Relaxed structures: Ag2PAs2Br

Films of Ag2PAs2Br with (100) faces were cut to different thicknesses. Each has the bulk's composition, and bare surfaces. Indices refer to the conventional cell of the ordered crystal (Pmn21). The in-plane lattice was held at the bulk's, and all atoms relaxed.

The (100) surface of Ag2PAs2Br (Pmn21), 5.6 Å film, relaxed in PBE (VASP) (doubtful: the cells may differ in a second way, such as a distortion that only some of them made, so their differences needn't come from the stated change):
18
Lattice="13.208 0 0 0 6.3216 0 0 0 16.7173" pbc="T T F"
Br 4.78 4.786 6.166
As 2.633 6.028 6.194
As 10.672 3.248 6.462
Ag 1.386 3.943 6.924
Ag 9.776 5.793 6.961
P 12.141 4.848 7.252
As 2.951 0.908 8.359
Ag 11.831 1.102 8.359
P 0.899 2.005 8.359
As 9.468 2.353 8.359
Ag 3.919 3.333 8.359
Br 7.529 5.707 8.359
P 12.141 4.848 9.465
Ag 1.386 3.943 9.793
Ag 9.776 5.793 9.756
As 10.672 3.248 10.255
As 2.633 6.028 10.524
Br 4.78 4.786 10.552

The (100) surface of Ag2PAs2Br (Pmn21), 7.4 Å film, relaxed in PBE (VASP) (doubtful: the cells may differ in a second way, such as a distortion that only some of them made, so their differences needn't come from the stated change):
24
Lattice="13.208 0 0 0 6.3216 0 0 0 18.576" pbc="T T F"
As 11.224 5.056 5.949
Br 4.681 4.264 6.361
As 10.028 3.155 7.056
As 2.676 5.64 7.345
Ag 9.851 0.378 7.373
P 12.34 3.571 7.477
Ag 12.949 6.299 7.596
Br 7.355 1.145 7.92
Ag 4.954 2.849 8.591
Ag 1.847 3.618 8.582
P 1.304 1.241 9.026
As 3.628 0.715 9.11
As 9.58 3.875 9.466
P 11.904 4.402 9.55
Ag 11.361 0.457 9.994
Ag 8.254 6.01 9.985
Br 5.853 4.306 10.656
Ag 0.259 3.138 10.98
P 0.868 0.41 11.099
As 10.532 2.479 11.231
Ag 3.357 3.538 11.203
As 3.18 6.316 11.52
Br 8.526 1.103 12.215
As 1.984 1.895 12.627
